Hexagonal YRh6Ge4 from first principles

This crystal was derived from LaRh6Ge4 (P-6m2) by replacing La by Y.

The geometry is from r2SCAN (VASP, 500 eV cutoff) under symmetry constraints. Values from the machine-learned potential SevenNet-0 follow a separate relaxation.

Computing times, on virtual CPUs of a shared Intel Xeon server
Method | k-points | One run
r2SCAN (VASP) | 6×6×9 | not given
r2SCAN (GPAW) | 6×6×9 | 12 min on 8 CPUs
rMS-RPBEl (VASP) | 6×6×9 | not given
TPSS (VASP) | 6×6×9 | not given
SevenNet-0 | n/a | under 1 s on 1 CPU
One run is the wall time to compute the 11-atom cell from scratch, at fixed geometry with those k-points, plus any analysis of its bands, orbitals and charges, which differs between methods.

The density of states is a broadened average over interpolated bands, and can be 20% or more from the value at the Fermi level itself.

The crystal is hexagonal (P-6m2). Its primitive cell in fractional coordinates:
a, b, c = 7.155, 7.155, 3.819 Å; α, β, γ = 90°, 90°, 120°
Ge 0.3333 0.6667 0
Ge 0.8031 0.1969 0.5
Ge 0.3938 0.1969 0.5
Ge 0.8031 0.6062 0.5
Rh 0.5333 0.4667 0
Rh 0.9335 0.4667 0
Rh 0.5333 0.0665 0
Rh 0.1989 0.8011 0.5
Rh 0.6022 0.8011 0.5
Rh 0.1989 0.3978 0.5
Y 0 0 0

Formation energy (eV/atom): r2SCAN gives −0.787, SevenNet-0 gives −0.770
Volume per atom (Å³): r2SCAN gives 15.39, SevenNet-0 gives 15.83
Bulk modulus (GPa): SevenNet-0 gives 174
Density of states within 0.4 eV of E_F (states/eV per atom): r2SCAN gives 0.41

It has no band gap in r2SCAN, and the states at the Fermi level are mainly Rh d.

At 0 K, SevenNet-0 finds no imaginary vibration in a supercell of 22 atoms.